Computed properties of NbW3S5Te3 (P3m1)

The starting structure is that of WS2 (P6_3/mmc), with 1/4 of the W replaced by Nb and 3/8 of the S replaced by Te in one ordered arrangement.

Structure relaxed by r2SCAN+D3(BJ) in the program VASP. Also run on that structure: the hybrid HSE06+D3(BJ) (VASP).

Computing times, on virtual CPUs of a shared Intel Xeon server
Method | k-points | One run
r2SCAN+D3(BJ) (VASP) | 10×10×1 | not given
r2SCAN+D3(BJ) (GPAW) | 10×10×1 | 2.4 min on 8 CPUs
r2SCAN (VASP) | 10×10×1 | not given
TM (VASP) | 10×10×1 | not given
HSE06+D3(BJ) (VASP) | 10×10×1 | not given
One run is the wall time to compute the 12-atom cell from scratch, at fixed geometry with those k-points, plus any analysis of its bands, orbitals and charges, which differs between methods. HSE06+D3(BJ) (VASP) takes its exact exchange from every second k-point along each axis.

The formation energy's elemental references include the S8 molecule. HSE06+D3(BJ) tends to make a metal's bands too wide and its moments too large, so a GGA is often nearer to measurement. The density of states is a broadened average over interpolated bands, and can be 20% or more from the value at the Fermi level itself.

data_NbW3S5Te3
_symmetry_space_group_name_H-M 'P3m1'
_symmetry_Int_Tables_number 156
_cell_length_a 3.335
_cell_length_b 3.335
_cell_length_c 25.897
_cell_angle_alpha 90
_cell_angle_beta 90
_cell_angle_gamma 120
loop_
_atom_site_label
_atom_site_fract_x
_atom_site_fract_y
_atom_site_fract_z
S1 0 0 0.3075
S2 0.3333 0.6667 0.1922
S3 0.3333 0.6667 0.5641
S4 0 0 0.9419
S5 0.3333 0.6667 0.6806
Nb1 0.3333 0.6667 0.8843
Te1 0.3333 0.6667 0.0621
Te2 0 0 0.4377
Te3 0 0 0.8073
W1 0 0 0.1359
W2 0.3333 0.6667 0.3641
W3 0 0 0.6223

Formation energy (eV/atom): r2SCAN+D3(BJ) gives −0.656
Volume per atom (Å³): r2SCAN+D3(BJ) gives 20.79
Density of states within 0.4 eV of E_F (states/eV per atom): r2SCAN+D3(BJ) gives 0.27, HSE06+D3(BJ) gives 0.21

It has no band gap in r2SCAN+D3(BJ). It has none in HSE06+D3(BJ) either.